Relaxed structures: TaSi2

The outermost plane of Si on both faces of a (0001) film of TaSi2 was replaced by Al, As or Sn. The film has 12 atoms in its cell. They relaxed, at the in-plane lattice that an earlier step gave it.

A (0001) film of TaSi2, about 9 Å thick, relaxed in PBEsol (GPAW):
12
Lattice="4.769 0 0 -2.3845 4.1301 0 0 0 19.5608" pbc="T T F"
Si 3.542 0.72 6.422
Si -1.164 3.415 6.422
Ta 1.188 2.07 6.561
Si 0.018 1.308 8.671
Si 2.37 2.813 8.67
Ta 0.002 4.123 8.707
Si 1.134 0.671 10.891
Ta -1.185 2.067 10.854
Si 1.261 3.461 10.89
Ta 1.186 2.067 13
Si 3.532 0.703 13.139
Si -1.155 3.43 13.139

A (0001) film of TaSi2, about 9 Å thick, with Al for the outermost Si, relaxed in PBEsol (GPAW):
12
Lattice="4.769 0 0 -2.3845 4.1301 0 0 0 19.7166" pbc="T T F"
Al 3.593 0.711 6.392
Al -1.215 3.425 6.391
Ta 1.189 2.068 6.644
Si 0.001 1.314 8.74
Si 2.387 2.809 8.74
Ta 0.002 4.124 8.786
Ta -1.186 2.067 10.93
Si 1.146 0.659 10.977
Si 1.247 3.472 10.977
Ta 1.188 2.066 13.073
Al 3.566 0.663 13.325
Al -1.189 3.47 13.325

A (0001) film of TaSi2, about 9 Å thick, with As for the outermost Si, relaxed in PBEsol (GPAW):
12
Lattice="4.769 0 0 -2.3845 4.1301 0 0 0 19.7166" pbc="T T F"
As 3.552 0.685 6.327
As -1.168 3.445 6.327
Ta 1.192 2.065 6.724
Ta 2.384 0 8.705
Si -0.011 1.315 8.794
Si 2.395 2.816 8.794
Si 1.144 0.648 10.923
Si 1.241 3.482 10.923
Ta -1.192 2.065 11.012
Ta 1.192 2.065 12.993
As 3.568 0.712 13.39
As -1.183 3.419 13.389

A (0001) film of TaSi2, about 9 Å thick, with Sn for the outermost Si, relaxed in PBEsol (GPAW):
12
Lattice="4.769 0 0 -2.3845 4.1301 0 0 0 19.7166" pbc="T T F"
Sn -1.11 3.565 5.403
Sn 3.645 0.835 6.303
Ta 1.226 2.181 6.722
Ta -0.022 4.09 8.674
Si 0.012 1.334 8.805
Si 2.411 2.799 8.819
Si 1.167 0.642 10.897
Si 1.236 3.453 10.912
Ta -1.168 2.104 11.043
Ta 1.109 1.978 12.995
Sn 3.483 0.556 13.413
Sn -1.258 3.309 14.313
